Relaxed structures: WMoSe3Te

In WMoSe3Te, one W atom in 4 was replaced by V, In or Ta. All runs used one cell of 24 atoms, in which the atoms and the lattice relaxed.

WMoSe3Te (P3m1), relaxed in PBE+D3(BJ) (GPAW):
{"group": "P3m1", "cell": {"a": 3.327, "c": 12.999}, "sites": [["Mo", "1b", "1/3", "2/3", 0.7394], ["Se", "1b", "1/3", "2/3", 0.1258], ["Se", "1b", "1/3", "2/3", 0.3824], ["Se", "1c", "2/3", "1/3", 0.6133], ["Te", "1c", "2/3", "1/3", 0.8851], ["W", "1c", "2/3", "1/3", 0.254]]}

WMoSe3Te (P3m1), relaxed in r2SCAN+rVV10 (VASP):
{"group": "P3m1", "cell": {"a": 3.359, "c": 13.423}, "sites": [["Mo", "1c", "2/3", "1/3", 0.7387], ["Se", "1a", 0, 0, 0.6175], ["Se", "1c", "2/3", "1/3", 0.1325], ["Se", "1c", "2/3", "1/3", 0.3774], ["Te", "1a", 0, 0, 0.8789], ["W", "1a", 0, 0, 0.2549]]}

V substituting for W in WMoSe3Te (P3m1), 1 in 4, relaxed in PBE+D3(BJ) (GPAW):
{"group": "P3m1", "cell": {"a": 6.674, "c": 12.823}, "sites": [["Mo", "1a", 0, 0, 0.7385], ["Mo", "3d", 0.0001, 0.5001, 0.7386], ["Se", "1a", 0, 0, 0.1257], ["Se", "1a", 0, 0, 0.3833], ["Se", "1c", "2/3", "1/3", 0.6118], ["Se", "3d", 0.1669, 0.3337, 0.6116], ["Se", "3d", 0.5027, 0.0054, 0.1276], ["Se", "3d", 0.5029, 0.0057, 0.381], ["Te", "1c", "2/3", "1/3", 0.8862], ["Te", "3d", 0.1667, 0.3334, 0.8864], ["V", "1c", "2/3", "1/3", 0.2548], ["W", "3d", 0.1669, 0.3337, 0.2548]]}

V substituting for W in WMoSe3Te (P3m1), 1 in 4, relaxed in r2SCAN+rVV10 (VASP):
{"group": "P3m1", "cell": {"a": 6.742, "c": 13.232}, "sites": [["Mo", "1a", 0, 0, 0.7377], ["Mo", "3d", 0.0001, 0.5, 0.7378], ["Se", "1a", 0, 0, 0.1325], ["Se", "1a", 0, 0, 0.3786], ["Se", "1c", "2/3", "1/3", 0.6158], ["Se", "3d", 0.1668, 0.3336, 0.6157], ["Se", "3d", 0.5024, 0.0047, 0.1342], ["Se", "3d", 0.5025, 0.005, 0.3765], ["Te", "1c", "2/3", "1/3", 0.8799], ["Te", "3d", 0.1667, 0.3333, 0.8799], ["V", "1c", "2/3", "1/3", 0.2558], ["W", "3d", 0.1669, 0.3337, 0.2558]]}

In substituting for W in WMoSe3Te (P3m1), 1 in 4, spin-polarized, relaxed in PBE+D3(BJ) (GPAW):
{"group": "P3m1", "cell": {"a": 6.818, "c": 12.805}, "sites": [["In", "1c", "2/3", "1/3", 0.2546], ["Mo", "1a", 0, 0, 0.7392], ["Mo", "3d", 0, 0.5, 0.7395], ["Se", "1a", 0, 0, 0.1286], ["Se", "1a", 0, 0, 0.3795], ["Se", "1c", "2/3", "1/3", 0.6138], ["Se", "3d", 0.0171, 0.5086, 0.121], ["Se", "3d", 0.0186, 0.5093, 0.3867], ["Se", "3d", 0.1667, 0.3335, 0.6138], ["Te", "1c", "2/3", "1/3", 0.8849], ["Te", "3d", 0.1665, 0.3329, 0.8848], ["W", "3d", 0.1699, 0.3398, 0.254]]}

In substituting for W in WMoSe3Te (P3m1), 1 in 4, spin-polarized, relaxed in r2SCAN+rVV10 (VASP):
{"group": "P3m1", "cell": {"a": 6.896, "c": 13.195}, "sites": [["In", "1c", "2/3", "1/3", 0.2542], ["Mo", "1a", 0, 0, 0.7384], ["Mo", "3d", 0, 0.5, 0.7386], ["Se", "1a", 0, 0, 0.136], ["Se", "1a", 0, 0, 0.3749], ["Se", "1c", "2/3", "1/3", 0.6177], ["Se", "3d", 0.0178, 0.5089, 0.3816], ["Se", "3d", 0.0187, 0.5093, 0.128], ["Se", "3d", 0.1667, 0.3334, 0.6178], ["Te", "1c", "2/3", "1/3", 0.8787], ["Te", "3d", 0.1665, 0.333, 0.8786], ["W", "3d", 0.1712, 0.3424, 0.2554]]}

Ta substituting for W in WMoSe3Te (P3m1), 1 in 4, relaxed in PBE+D3(BJ) (GPAW):
{"group": "P3m1", "cell": {"a": 6.703, "c": 12.868}, "sites": [["Mo", "1a", 0, 0, 0.7384], ["Mo", "3d", 0.0001, 0.5, 0.7387], ["Se", "1a", 0, 0, 0.1268], ["Se", "1a", 0, 0, 0.3822], ["Se", "1c", "2/3", "1/3", 0.6126], ["Se", "3d", 0.0037, 0.5019, 0.384], ["Se", "3d", 0.004, 0.502, 0.1247], ["Se", "3d", 0.1668, 0.3337, 0.6125], ["Ta", "1c", "2/3", "1/3", 0.2547], ["Te", "1c", "2/3", "1/3", 0.8854], ["Te", "3d", 0.1665, 0.3331, 0.8853], ["W", "3d", 0.1673, 0.3346, 0.2548]]}

Ta substituting for W in WMoSe3Te (P3m1), 1 in 4, relaxed in r2SCAN+rVV10 (VASP):
{"group": "P3m1", "cell": {"a": 6.772, "c": 13.262}, "sites": [["Mo", "1a", 0, 0, 0.7377], ["Mo", "3d", 0, 0.5, 0.7379], ["Se", "1a", 0, 0, 0.1334], ["Se", "1a", 0, 0, 0.3776], ["Se", "1c", "2/3", "1/3", 0.6165], ["Se", "3d", 0.0041, 0.502, 0.3793], ["Se", "3d", 0.0044, 0.5022, 0.1313], ["Se", "3d", 0.1668, 0.3336, 0.6165], ["Ta", "1c", "2/3", "1/3", 0.2557], ["Te", "1c", "2/3", "1/3", 0.8793], ["Te", "3d", 0.1666, 0.3332, 0.8792], ["W", "3d", 0.1672, 0.3344, 0.2557]]}
